Relaxed structures: LuVO4

A uniaxial stress strained LuVO4 along [110]. Positive strain is tensile. The atoms and the rest of the lattice relaxed, so that the only stress is the imposed one.

LuVO4 (I41/amd), -1% uniaxial strain along [110], relaxed in r2SCAN (VASP):
{"group": "Fddd", "origin": 2, "cell": {"a": 6.235, "b": 9.847, "c": 10.021}, "sites": [["Lu", "8a", 0.125, 0.125, 0.125], ["O", "32h", 0.0506, 0.2808, 0.9679], ["V", "8b", 0.125, 0.125, 0.625]]}

LuVO4 (I41/amd), -1% uniaxial strain along [110], relaxed in PBEsol (VASP):
{"group": "Fddd", "origin": 2, "cell": {"a": 6.192, "b": 9.825, "c": 9.996}, "sites": [["Lu", "8a", 0.125, 0.125, 0.125], ["O", "32h", 0.0513, 0.2806, 0.9682], ["V", "8b", 0.125, 0.125, 0.625]]}

LuVO4 (I41/amd), -0.5% uniaxial strain along [110], relaxed in r2SCAN (VASP):
{"group": "Fddd", "origin": 2, "cell": {"a": 6.233, "b": 9.897, "c": 9.983}, "sites": [["Lu", "8a", 0.125, 0.125, 0.125], ["O", "32h", 0.0506, 0.2812, 0.9682], ["V", "8b", 0.125, 0.125, 0.625]]}

LuVO4 (I41/amd), -0.5% uniaxial strain along [110], relaxed in PBEsol (VASP):
{"group": "Fddd", "origin": 2, "cell": {"a": 6.19, "b": 9.875, "c": 9.96}, "sites": [["Lu", "8a", 0.125, 0.125, 0.125], ["O", "32h", 0.0513, 0.2809, 0.9684], ["V", "8b", 0.125, 0.125, 0.625]]}

LuVO4 (I41/amd), +0.5% uniaxial strain along [110], relaxed in r2SCAN (VASP):
{"group": "Fddd", "origin": 2, "cell": {"a": 6.227, "b": 9.91, "c": 9.996}, "sites": [["Lu", "8b", 0.125, 0.125, 0.625], ["O", "32h", 0.0507, 0.2813, 0.4681], ["V", "8a", 0.125, 0.125, 0.125]]}

LuVO4 (I41/amd), +0.5% uniaxial strain along [110], relaxed in PBEsol (VASP):
{"group": "Fddd", "origin": 2, "cell": {"a": 6.184, "b": 9.888, "c": 9.974}, "sites": [["Lu", "8b", 0.125, 0.125, 0.625], ["O", "32h", 0.0514, 0.281, 0.4684], ["V", "8a", 0.125, 0.125, 0.125]]}

LuVO4 (I41/amd), +1% uniaxial strain along [110], relaxed in r2SCAN (VASP):
{"group": "Fddd", "origin": 2, "cell": {"a": 6.225, "b": 9.878, "c": 10.046}, "sites": [["Lu", "8b", 0.125, 0.125, 0.625], ["O", "32h", 0.0507, 0.281, 0.4678], ["V", "8a", 0.125, 0.125, 0.125]]}

LuVO4 (I41/amd), +1% uniaxial strain along [110], relaxed in PBEsol (VASP):
{"group": "Fddd", "origin": 2, "cell": {"a": 6.182, "b": 9.855, "c": 10.024}, "sites": [["Lu", "8b", 0.125, 0.125, 0.625], ["O", "32h", 0.0514, 0.2807, 0.468], ["V", "8a", 0.125, 0.125, 0.125]]}

LuVO4 (I41/amd), +1% uniaxial strain along [110], other dimensions held, relaxed in r2SCAN (VASP):
{"group": "Fddd", "origin": 2, "cell": {"a": 6.23, "b": 9.947, "c": 10.046}, "sites": [["Lu", "8b", 0.125, 0.125, 0.625], ["O", "32h", 0.0506, 0.2814, 0.4678], ["V", "8a", 0.125, 0.125, 0.125]]}

LuVO4 (I41/amd), +1% uniaxial strain along [110], other dimensions held, relaxed in PBEsol (VASP):
{"group": "Fddd", "origin": 2, "cell": {"a": 6.187, "b": 9.925, "c": 10.024}, "sites": [["Lu", "8b", 0.125, 0.125, 0.625], ["O", "32h", 0.0514, 0.2812, 0.4681], ["V", "8a", 0.125, 0.125, 0.125]]}
